Relaxed structures: Li2TiN2

Films of Li2TiN2 with (11-20) faces were cut to different thicknesses. Each has the bulk's composition, and bare surfaces. Indices refer to the conventional cell of the ordered crystal (P-3m1). The in-plane lattice was held at the bulk's, and all atoms relaxed.

Li2TiN2 (P-3m1), relaxed in HSE06 (our DFT code):
{"group": "P-3m1", "cell": {"a": 3.049, "c": 5.363}, "sites": [["Li", "2d", "1/3", "2/3", 0.3703], ["N", "2d", "1/3", "2/3", 0.7894], ["Ti", "1a", 0, 0, 0]]}

Li2TiN2 (P-3m1), relaxed in GAM (VASP):
{"group": "P-3m1", "cell": {"a": 3.086, "c": 5.557}, "sites": [["Li", "2d", "1/3", "2/3", 0.3604], ["N", "2d", "1/3", "2/3", 0.7921], ["Ti", "1a", 0, 0, 0]]}

The (11-20) surface of Li2TiN2 (P-3m1), 4.6 Å film, relaxed in HSE06 (our DFT code):
15
Lattice="5.3621 0 0 0 5.282 0 0 0 16.0472" pbc="T T F"
Li 3.498 0.743 6.195
Li 1.865 4.539 6.195
N 1.073 1.047 6.479
N 4.289 4.235 6.479
Ti 0 2.641 6.695
Ti 0 0 8.024
Li 2.093 1.718 8.024
N 4.233 1.756 8.024
N 1.129 3.526 8.024
Li 3.269 3.564 8.024
Ti 0 2.641 9.352
N 1.073 1.047 9.568
N 4.289 4.235 9.568
Li 3.498 0.743 9.852
Li 1.865 4.539 9.852

The (11-20) surface of Li2TiN2 (P-3m1), 4.6 Å film, relaxed in PBEsol (our DFT code):
15
Lattice="5.3792 0 0 0 5.278 0 0 0 16.0472" pbc="T T F"
Li 3.499 0.767 6.205
Li 1.881 4.511 6.205
N 1.08 1.034 6.486
N 4.299 4.244 6.486
Ti 0 2.639 6.693
Ti 0 0 8.024
Li 2.088 1.715 8.024
N 4.245 1.768 8.024
N 1.134 3.51 8.024
Li 3.292 3.563 8.024
Ti 0 2.639 9.355
N 1.08 1.034 9.561
N 4.299 4.244 9.561
Li 3.499 0.767 9.842
Li 1.881 4.511 9.842

The (11-20) surface of Li2TiN2 (P-3m1), 4.6 Å film, relaxed in r2SCAN (our DFT code):
15
Lattice="5.3724 0 0 0 5.308 0 0 0 16.0472" pbc="T T F"
Li 3.492 0.761 6.185
Li 1.881 4.547 6.185
N 1.087 1.046 6.478
N 4.285 4.262 6.478
Ti 0 2.654 6.689
Ti 0 0 8.024
Li 2.099 1.724 8.024
N 4.237 1.772 8.024
N 1.136 3.536 8.024
Li 3.274 3.584 8.024
Ti 0 2.654 9.358
N 1.087 1.046 9.569
N 4.285 4.262 9.569
Li 3.492 0.761 9.862
Li 1.881 4.547 9.862

The (11-20) surface of Li2TiN2 (P-3m1), 6.1 Å film, relaxed in HSE06 (our DFT code):
20
Lattice="5.3621 0 0 0 5.282 0 0 0 17.5709" pbc="T T F"
Li 3.217 0.928 6.281
Li 2.145 4.354 6.281
N 1.123 1.018 6.501
N 4.239 4.264 6.501
Ti 0 2.641 6.791
Ti 0 0 7.659
N 4.184 1.705 7.905
N 1.178 3.577 7.905
Li 1.996 1.783 8.072
Li 3.366 3.499 8.072
Li 3.366 0.858 9.499
Li 1.996 4.424 9.499
N 1.178 0.936 9.666
N 4.184 4.346 9.666
Ti 0 2.641 9.911
Ti 0 0 10.779
N 4.239 1.623 11.07
N 1.123 3.659 11.07
Li 2.145 1.713 11.29
Li 3.217 3.569 11.29

The (11-20) surface of Li2TiN2 (P-3m1), 6.1 Å film, relaxed in PBEsol (our DFT code):
20
Lattice="5.3792 0 0 0 5.278 0 0 0 17.5709" pbc="T T F"
Li 3.258 0.923 6.286
Li 2.121 4.355 6.286
N 1.129 1.013 6.512
N 4.25 4.265 6.512
Ti 0 2.639 6.79
Ti 0 0 7.696
N 4.2 1.711 7.924
N 1.179 3.566 7.924
Li 2 1.78 8.07
Li 3.379 3.498 8.07
Li 3.379 0.859 9.501
Li 2 4.419 9.501
N 1.179 0.928 9.647
N 4.2 4.35 9.647
Ti 0 2.639 9.874
Ti 0 0 10.781
N 4.25 1.626 11.059
N 1.129 3.652 11.059
Li 2.121 1.716 11.285
Li 3.258 3.562 11.285

The (11-20) surface of Li2TiN2 (P-3m1), 6.1 Å film, relaxed in r2SCAN (our DFT code):
20
Lattice="5.3724 0 0 0 5.308 0 0 0 17.5709" pbc="T T F"
Li 3.229 0.937 6.261
Li 2.143 4.371 6.261
N 1.131 1.022 6.492
N 4.241 4.286 6.492
Ti 0 2.654 6.784
Ti 0 0 7.658
N 4.186 1.714 7.905
N 1.186 3.594 7.905
Li 2.001 1.79 8.067
Li 3.371 3.518 8.067
Li 3.371 0.864 9.504
Li 2.001 4.444 9.504
N 1.186 0.94 9.665
N 4.186 4.368 9.665
Ti 0 2.654 9.913
Ti 0 0 10.787
N 4.241 1.632 11.079
N 1.131 3.676 11.079
Li 2.143 1.717 11.31
Li 3.229 3.591 11.31

The (11-20) surface of Li2TiN2 (P-3m1), 6.1 Å film, relaxed in GAM (VASP):
20
Lattice="5.552 0 0 0 5.3455 0 0 0 17.5709" pbc="T T F"
Li 3.269 1.013 6.199
Li 2.283 4.332 6.199
N 1.162 1.049 6.417
N 4.39 4.297 6.417
Ti 0 2.673 6.743
Ti 0 0 7.488
N 4.338 1.688 7.807
N 1.214 3.658 7.807
Li 1.974 1.819 8.1
Li 3.578 3.527 8.1
Li 3.578 0.854 9.471
Li 1.974 4.492 9.471
N 1.214 0.985 9.764
N 4.338 4.36 9.764
Ti 0 2.673 10.083
Ti 0 0 10.828
N 4.39 1.624 11.153
N 1.162 3.722 11.153
Li 2.283 1.659 11.372
Li 3.269 3.686 11.372

The (11-20) surface of Li2TiN2 (P-3m1), 7.6 Å film, relaxed in HSE06 (our DFT code):
25
Lattice="5.3621 0 0 0 5.282 0 0 0 19.0945" pbc="T T F"
Li 3.332 0.853 6.258
Li 2.03 4.429 6.258
N 1.099 1.025 6.497
N 4.263 4.257 6.497
Ti 0 2.641 6.739
Ti 0 0 7.847
Li 2.037 1.742 8.032
N 4.223 1.762 7.983
N 1.139 3.52 7.983
Li 3.325 3.54 8.032
Li 3.421 0.82 9.547
N 1.131 0.918 9.547
Ti 0 2.641 9.547
N 4.231 4.364 9.547
Li 1.941 4.462 9.547
Li 2.037 1.742 11.062
N 4.223 1.762 11.111
N 1.139 3.52 11.111
Li 3.325 3.54 11.062
Ti 0 0 11.248
Ti 0 2.641 12.356
N 1.099 1.025 12.597
N 4.263 4.257 12.597
Li 3.332 0.853 12.837
Li 2.03 4.429 12.837

The (11-20) surface of Li2TiN2 (P-3m1), 7.6 Å film, relaxed in PBEsol (our DFT code):
25
Lattice="5.3792 0 0 0 5.278 0 0 0 19.0945" pbc="T T F"
Li 3.37 0.854 6.254
Li 2.009 4.424 6.254
N 1.101 1.021 6.5
N 4.278 4.257 6.5
Ti 0 2.639 6.74
Ti 0 0 7.868
Li 2.036 1.739 8.031
N 4.234 1.766 7.992
N 1.145 3.512 7.992
Li 3.343 3.539 8.031
Li 3.436 0.829 9.547
N 1.135 0.905 9.547
Ti 0 2.639 9.547
Li 1.943 4.449 9.547
N 4.244 4.373 9.547
Li 2.036 1.739 11.063
N 4.234 1.766 11.102
N 1.145 3.512 11.102
Li 3.343 3.539 11.063
Ti 0 0 11.227
Ti 0 2.639 12.355
N 1.101 1.021 12.594
N 4.278 4.257 12.594
Li 3.37 0.854 12.84
Li 2.009 4.424 12.84

The (11-20) surface of Li2TiN2 (P-3m1), 7.6 Å film, relaxed in r2SCAN (our DFT code):
25
Lattice="5.3724 0 0 0 5.308 0 0 0 19.0945" pbc="T T F"
Li 3.335 0.868 6.233
Li 2.038 4.44 6.233
N 1.109 1.027 6.484
N 4.263 4.281 6.484
Ti 0 2.654 6.726
Ti 0 0 7.834
Li 2.042 1.749 8.025
N 4.225 1.772 7.975
N 1.148 3.536 7.975
Li 3.33 3.558 8.025
Li 3.433 0.824 9.547
N 1.141 0.922 9.547
Ti 0 2.654 9.547
N 4.231 4.386 9.547
Li 1.94 4.483 9.547
Li 2.042 1.749 11.069
N 4.225 1.772 11.119
N 1.148 3.536 11.119
Li 3.33 3.558 11.069
Ti 0 0 11.26
Ti 0 2.654 12.368
N 1.109 1.027 12.61
N 4.263 4.281 12.61
Li 3.335 0.868 12.861
Li 2.038 4.44 12.861

The (11-20) surface of Li2TiN2 (P-3m1), 7.6 Å film, relaxed in GAM (VASP):
25
Lattice="5.552 0 0 0 5.3455 0 0 0 19.0945" pbc="T T F"
Li 3.559 0.826 6.164
Li 1.993 4.52 6.164
N 1.105 1.032 6.444
N 4.447 4.314 6.444
Ti 0 2.673 6.713
Ti 0 0 7.778
N 4.384 1.777 7.936
N 1.168 3.569 7.936
Li 2.068 1.761 7.997
Li 3.484 3.585 7.997
Li 3.617 0.813 9.547
N 1.164 0.958 9.547
Ti 0 2.673 9.547
N 4.388 4.387 9.547
Li 1.935 4.532 9.547
Li 2.068 1.761 11.097
Li 3.484 3.585 11.097
N 4.384 1.777 11.159
N 1.168 3.569 11.159
Ti 0 0 11.316
Ti 0 2.673 12.382
N 1.105 1.032 12.651
N 4.447 4.314 12.651
Li 3.559 0.826 12.93
Li 1.993 4.52 12.93

The (11-20) surface of Li2TiN2 (P-3m1), 9.1 Å film, relaxed in HSE06 (our DFT code):
30
Lattice="5.3621 0 0 0 5.282 0 0 0 20.6181" pbc="T T F"
Li 3.249 0.907 6.268
Li 2.113 4.375 6.268
N 1.119 1.013 6.494
N 4.243 4.269 6.494
Ti 0 2.641 6.758
Ti 0 0 7.705
N 4.194 1.728 7.908
N 1.168 3.554 7.908
Li 2.009 1.769 8.041
Li 3.354 3.513 8.041
Li 3.374 0.865 9.494
Li 1.988 4.417 9.494
N 1.143 0.905 9.605
N 4.219 4.377 9.605
Ti 0 2.641 9.742
Ti 0 0 10.877
N 4.219 1.736 11.013
N 1.143 3.546 11.013
Li 1.988 1.776 11.124
Li 3.374 3.506 11.124
Li 3.354 0.872 12.577
Li 2.009 4.41 12.577
N 1.168 0.913 12.711
N 4.194 4.369 12.711
Ti 0 2.641 12.913
Ti 0 0 13.86
N 4.243 1.628 14.124
N 1.119 3.654 14.124
Li 2.113 1.734 14.35
Li 3.249 3.548 14.35

The (11-20) surface of Li2TiN2 (P-3m1), 9.1 Å film, relaxed in PBEsol (our DFT code):
30
Lattice="5.3792 0 0 0 5.278 0 0 0 20.6181" pbc="T T F"
Li 3.288 0.905 6.275
Li 2.092 4.373 6.275
N 1.124 1.01 6.506
N 4.255 4.268 6.506
Ti 0 2.639 6.761
Ti 0 0 7.74
N 4.21 1.731 7.928
N 1.17 3.547 7.928
Li 2.01 1.767 8.048
Li 3.369 3.511 8.048
Li 3.394 0.865 9.502
Li 1.985 4.413 9.502
N 1.148 0.901 9.601
N 4.231 4.377 9.601
Ti 0 2.639 9.726
Ti 0 0 10.892
N 4.231 1.738 11.018
N 1.148 3.54 11.018
Li 1.985 1.774 11.116
Li 3.394 3.504 11.116
Li 3.369 0.872 12.571
Li 2.01 4.406 12.571
N 1.17 0.908 12.691
N 4.21 4.37 12.691
Ti 0 2.639 12.878
Ti 0 0 13.857
N 4.255 1.629 14.112
N 1.124 3.649 14.112
Li 2.092 1.734 14.343
Li 3.288 3.544 14.343

The (11-20) surface of Li2TiN2 (P-3m1), 9.1 Å film, relaxed in r2SCAN (our DFT code):
30
Lattice="5.3724 0 0 0 5.308 0 0 0 20.6181" pbc="T T F"
Li 3.259 0.917 6.239
Li 2.114 4.39 6.239
N 1.127 1.017 6.477
N 4.245 4.291 6.477
Ti 0 2.654 6.742
Ti 0 0 7.692
N 4.196 1.737 7.898
N 1.176 3.571 7.898
Li 2.014 1.776 8.03
Li 3.359 3.531 8.03
Li 3.382 0.869 9.491
Li 1.99 4.439 9.491
N 1.152 0.909 9.6
N 4.22 4.399 9.6
Ti 0 2.654 9.739
Ti 0 0 10.879
N 4.22 1.745 11.018
N 1.152 3.563 11.018
Li 1.99 1.785 11.127
Li 3.382 3.523 11.127
Li 3.359 0.878 12.588
Li 2.014 4.43 12.588
N 1.176 0.917 12.72
N 4.196 4.391 12.72
Ti 0 2.654 12.926
Ti 0 0 13.876
N 4.245 1.637 14.142
N 1.127 3.671 14.142
Li 2.114 1.736 14.379
Li 3.259 3.571 14.379

The (11-20) surface of Li2TiN2 (P-3m1), 9.1 Å film, relaxed in GAM (VASP):
30
Lattice="5.552 0 0 0 5.3455 0 0 0 20.6181" pbc="T T F"
Li 3.348 0.958 6.146
Li 2.204 4.387 6.146
N 1.156 1.028 6.383
N 4.396 4.318 6.383
Ti 0 2.673 6.678
Ti 0 0 7.52
N 4.346 1.724 7.78
N 1.206 3.622 7.78
Li 2.013 1.797 7.997
Li 3.539 3.549 7.997
Li 3.55 0.869 9.437
Li 2.002 4.476 9.437
N 1.175 0.94 9.615
N 4.377 4.405 9.615
Ti 0 2.673 9.795
Ti 0 0 10.823
N 4.377 1.733 11.004
N 1.175 3.613 11.004
Li 2.002 1.804 11.181
Li 3.55 3.542 11.181
Li 3.539 0.876 12.621
Li 2.013 4.47 12.621
N 1.206 0.949 12.838
N 4.346 4.397 12.838
Ti 0 2.673 13.098
Ti 0 0 13.94
N 4.396 1.645 14.235
N 1.156 3.7 14.235
Li 2.204 1.714 14.472
Li 3.348 3.631 14.472
